Relaxed structures: CoPt2NiAl4

The amount of Cu in strained CoPt2NiAl4 was varied, by putting it in place of one Pt atom (site 2 of 2) in cells of 32 and 16 atoms. In each cell the atoms and the lattice normal to the strained plane relaxed.

Cu substituting for Pt (site 2 of 2) in CoPt2NiAl4 (Amm2), under +1.5% of biaxial strain in the (001) plane (on the ordered crystal's own axes), 25% Cu, spin-polarized, relaxed in PBEsol:
16
Lattice="0 -5.6983 0 -4.331 2.8491 -4.2263 4.331 -2.8491 -4.2263" pbc="T T T"
Al -0.023 -4.239 -6.373
Al -0.023 -1.46 -6.373
Pt 2.165 -5.698 -6.265
Cu -2.165 0 -6.271
Pt -0.019 -2.849 -4.263
Al 2.165 -7.093 -4.162
Co 0.005 -5.698 -4.249
Al 2.165 -4.303 -4.162
Al -2.165 -1.349 -4.218
Al -2.165 1.349 -4.218
Ni 2.165 -5.698 -2.124
Al 0.023 -4.309 -2.147
Al 0.023 -1.389 -2.147
Ni -2.165 0 -2.139
Pt 0.019 -5.698 -0.036
Co -0.005 -2.849 -0.022
